Relaxed structures: MgRuSn4

Biaxial strain was applied to MgRuSn4 in the (001) plane. Positive strain is tensile. The atoms and the rest of the lattice relaxed, so that the only stress is the imposed one.

MgRuSn4 (I4/mcm), relaxed in PBE:
{"group": "I4/mcm", "cell": {"a": 6.851, "c": 11.386}, "sites": [["Mg", "4c", 0, 0, 0], ["Ru", "4a", 0, 0, 0.25], ["Sn", "16l", 0.1553, 0.3447, 0.3599]]}

MgRuSn4 (I4/mcm), -2.4% biaxial strain in the (001) plane, relaxed in PBE:
{"group": "I4/mcm", "cell": {"a": 6.686, "c": 11.552}, "sites": [["Mg", "4c", 0, 0, 0], ["Ru", "4a", 0, 0, 0.25], ["Sn", "16l", 0.1557, 0.3443, 0.3605]]}

MgRuSn4 (I4/mcm), -1.2% biaxial strain in the (001) plane, relaxed in PBE:
{"group": "I4/mcm", "cell": {"a": 6.768, "c": 11.468}, "sites": [["Mg", "4c", 0, 0, 0], ["Ru", "4a", 0, 0, 0.25], ["Sn", "16l", 0.1555, 0.3445, 0.3602]]}

MgRuSn4 (I4/mcm), +1.2% biaxial strain in the (001) plane, relaxed in PBE:
{"group": "I4/mcm", "cell": {"a": 6.933, "c": 11.318}, "sites": [["Mg", "4c", 0, 0, 0], ["Ru", "4a", 0, 0, 0.25], ["Sn", "16l", 0.1551, 0.3449, 0.3595]]}

MgRuSn4 (I4/mcm), +2.4% biaxial strain in the (001) plane, relaxed in PBE:
{"group": "I4/mcm", "cell": {"a": 7.015, "c": 11.26}, "sites": [["Mg", "4c", 0, 0, 0], ["Ru", "4a", 0, 0, 0.25], ["Sn", "16l", 0.155, 0.345, 0.3592]]}

MgRuSn4 (I4/mcm), +2.4% biaxial strain in the (001) plane, other dimensions held, relaxed in PBE:
{"group": "I4/mcm", "cell": {"a": 7.015, "c": 11.386}, "sites": [["Mg", "4c", 0, 0, 0], ["Ru", "4a", 0, 0, 0.25], ["Sn", "16l", 0.1552, 0.3448, 0.3587]]}
